Crystal record: ScVS2Se2 (P3m1)

This crystal was modelled from BiVS2Se2 (P3m1; itself made from MoS2 by substitution) by replacing Bi by Sc.

Structure relaxed by PBE+D3(BJ) in our DFT code. Also run on that structure: r2SCAN+rVV10 (our DFT code) and LDA (VASP).

Computing times, on virtual CPUs of a shared Intel Xeon (Granite Rapids) server
Method | k-points | One run
PBE+D3(BJ) (our DFT code) | 12×12×3 | 2.1 min on 2 CPUs
LDA (VASP) | 12×12×3 | not given
r2SCAN+rVV10 (our DFT code) | 12×12×3 | 3.8 min on 1 CPU
One run is the wall time to compute the 6-atom cell from scratch, at fixed geometry with those k-points, plus any analysis of its bands, orbitals and charges, which differs between methods.

The density of states is a broadened average over interpolated bands, and can be 20% or more from the value at the Fermi level itself. The formation energy's elemental references include the S8 molecule. Bulk ScVS2Se2 was computed with parallel spins. At its relaxed geometry under PBE+D3(BJ), the lower of two antiparallel starts ends within 15 meV per magnetic atom, so the true order is left open.

data_ScVS2Se2
_symmetry_space_group_name_H-M 'P3m1'
_symmetry_Int_Tables_number 156
_cell_length_a 3.329
_cell_length_b 3.329
_cell_length_c 12.482
_cell_angle_alpha 90
_cell_angle_beta 90
_cell_angle_gamma 120
loop_
_atom_site_label
_atom_site_fract_x
_atom_site_fract_y
_atom_site_fract_z
S1 0 0 0.3632
S2 0.3333 0.6667 0.8879
V1 0.3333 0.6667 0.2535
Se1 0.3333 0.6667 0.6042
Se2 0 0 0.1218
Sc1 0 0 0.7693

Property | PBE+D3(BJ) | r2SCAN+rVV10 | LDA
Formation energy (eV/atom) | −0.984 | n/a | n/a
Spin moment per atom (μB) | 0.14 | 0.14 | 0.13
Volume per atom (Å³) | 19.97 | n/a | n/a
Density of states at E_F (states/eV per atom) | 0.37 | 0.27 | 0.53

It has no band gap in PBE+D3(BJ), and the states at the Fermi level are mainly Se p and V d.